YPdSn2 (P4/nmm)

This crystal was modelled from GdPdSb2 (P4/nmm) by replacing Sb by Sn, then replacing Gd by Y.

Method
The geometry is from PBEsol (VASP, 500 eV cutoff) under symmetry constraints. Values from the machine-learned potential PET-OMat-S and r2SCAN (VASP) follow a separate relaxation.

Computing times, on virtual CPUs of a shared AMD EPYC server
Method | k-points | One run
PBEsol (VASP) | 8×8×4 | 72 s on 4 CPUs
r2SCAN (VASP) | 8×8×4 | 56 s on 12 CPUs
PET-OMat-S | n/a | under 1 s on 1 CPU
One run is the wall time to compute the 8-atom cell from scratch, at fixed geometry with those k-points, plus any analysis of its bands, orbitals and charges, which differs between methods.

The density of states is a broadened average over interpolated bands, and can be 20% or more from the value at the Fermi level itself.

Structure
The crystal is tetragonal, P4/nmm (No. 129, origin choice 1), with a = 4.392 Å, c = 9.233 Å. Its sites are Pd 2a (0, 0, 0); Sn 2b (0, 0, 1/2), 2c (0, 1/2, 0.176); Y 2c (1/2, 0, 0.233).

Stability
At 0 K, r2SCAN finds no imaginary vibration at the zone centre.

Properties
Property | PBEsol | PET-OMat-S | r2SCAN
Formation energy (eV/atom) | −0.751 | −0.699 | −0.709
Volume per atom (Å³) | 22.27 | 23.35 | 23.12
Bulk modulus (GPa) | n/a | 62 | n/a
Density of states at E_F (states/eV per atom) | 0.52 | n/a | 0.49
Highest phonon at Γ (cm⁻¹) | n/a | 170 | 184

It has no band gap in PBEsol, and the states at the Fermi level are mainly Sn p, Pd d and Y d. OFR2 in the program VASP has no result, as it failed a test of convergence.